Monoclinic WReS3Te from first principles

This crystal was modelled from WMoS3Te (P21/m; itself made from MoS2 by substitution) by replacing Mo by Re.

Our DFT code relaxed the cell in r2SCAN+rVV10, with our DFT code's soft PAW datasets, plane waves to 500 eV, Gaussian smearing of 0.1 eV. A copy was also relaxed with rVV10 (our DFT code).

Computing times, on virtual CPUs of a shared Intel Xeon (Granite Rapids) server
Method | k-points | One run
r2SCAN+rVV10 (our DFT code) | 6×10×3 | 3.8 min on 2 CPUs
rVV10 (our DFT code) | 6×10×3 | 3.3 min on 1 CPU
r2SCAN (VASP) | 6×10×3 | not given
One run is the wall time to compute the 12-atom cell from scratch, at fixed geometry with those k-points, plus any analysis of its bands, orbitals and charges, which differs between methods.

The formation energy's elemental references include the S8 molecule. The density of states is a broadened average over interpolated bands, and can be 20% or more from the value at the Fermi level itself.

data_WReS3Te
_symmetry_space_group_name_H-M 'P21/m'
_symmetry_Int_Tables_number 11
_cell_length_a 5.678
_cell_length_b 3.2
_cell_length_c 13.183
_cell_angle_alpha 90
_cell_angle_beta 91.33
_cell_angle_gamma 90
loop_
_atom_site_label
_atom_site_fract_x
_atom_site_fract_y
_atom_site_fract_z
S1 0.0991 0.25 0.6268
S2 0.4049 0.25 0.3896
S3 0.389 0.25 0.1459
Re1 0.0917 0.25 0.2678
Te1 0.1157 0.25 0.8762
W1 0.4627 0.25 0.7325

At 0 K, r2SCAN+rVV10 finds no imaginary vibration at the zone centre.

Property | Method and value
Formation energy (eV/atom) | r2SCAN+rVV10 gives −0.522, rVV10 gives −0.442
Volume per atom (Å³) | r2SCAN+rVV10 gives 19.96, rVV10 gives 20.57
Bulk modulus (GPa) | rVV10 gives 47
Density of states within 0.4 eV of E_F (states/eV per atom) | r2SCAN+rVV10 gives 0.36, rVV10 gives 0.41
Shear modulus (GPa) | rVV10 gives 27
Highest phonon at Γ (cm⁻¹) | r2SCAN+rVV10 gives 407, rVV10 gives 384

It has no band gap in r2SCAN+rVV10, and the states at the Fermi level are mainly Re d and W d. Local-orbital vdW-DF-C09 in the program SIESTA disagrees on the formation energy, giving −0.653 eV/atom.